Trigonal Gd2Pd6In from first principles

This crystal was derived from La2Pd6In (P-3m1) by replacing La by Gd.

Our DFT code relaxed the cell in PBEsol, with our DFT code's soft PAW datasets, plane waves to 420 eV, Gaussian smearing of 0.1 eV. A copy was also relaxed with the hybrid HSE06 (our DFT code) and the machine-learned potential SevenNet-0.

Computing times, on virtual CPUs of a shared AMD EPYC server
Method | k-points | One run
PBEsol (our DFT code) | 6×6×5 | 1.8 min on 2 CPUs
r2SCAN (our DFT code) | 6×6×5 | 59 s on 1 CPU
r2SCAN+SOC (VASP) | 6×6×5 | not given
HSE06 (our DFT code) | 6×6×5 | 73 s on 12 CPUs
SevenNet-0 | n/a | under 1 s on 1 CPU
One run is the wall time to compute the 9-atom cell from scratch, at fixed geometry with those k-points, plus any analysis of its bands, orbitals and charges, which differs between methods.

PBEsol: Without U the 4f levels lie too near the Fermi level. HSE06: An open 4f shell can settle in one of several states, which need not be the lowest. HSE06 tends to make a metal's bands too wide and its moments too large, so a GGA is often nearer to measurement. The density of states is a broadened average over interpolated bands, and can be 20% or more from the value at the Fermi level itself. Bulk Gd2Pd6In was computed with parallel spins. At its relaxed geometry under PBEsol, the lower of two antiparallel starts ends within 15 meV per magnetic atom, so the true order is left open.

The crystal is trigonal (P-3m1). Its primitive cell in POSCAR format:
Gd2Pd6In
1.0
5.6622 0 0
-2.8311 4.9036 0
0 0 6.0027
Pd In Gd
6 1 2
Direct
0.1753 0.8247 0.6765
0.8247 0.1753 0.3235
0.1753 0.3506 0.6765
0.8247 0.6494 0.3235
0.6494 0.8247 0.6765
0.3506 0.1753 0.3235
0 0 0
0.3333 0.6667 0.1908
0.6667 0.3333 0.8092

At 0 K, PBEsol finds no imaginary vibration at the zone centre.

Property | PBEsol | HSE06 | SevenNet-0
Formation energy (eV/atom) | −0.710 | −0.871 | −0.703
Spin moment per atom (μB) | 1.57 | 1.60 | n/a
Volume per atom (Å³) | 18.52 | 19.15 | 19.67
Bulk modulus (GPa) | 120 | 109 | 96
Density of states at E_F (states/eV per atom) | 0.39 | 0.28 | n/a
Shear modulus (GPa) | 25 | 25 | 14

It has no band gap in PBEsol. It has none in HSE06 either. With 8×8×7 k-points in place of 6×6×5, PBEsol gives a density of states at E_F of 0.34 states/eV per atom.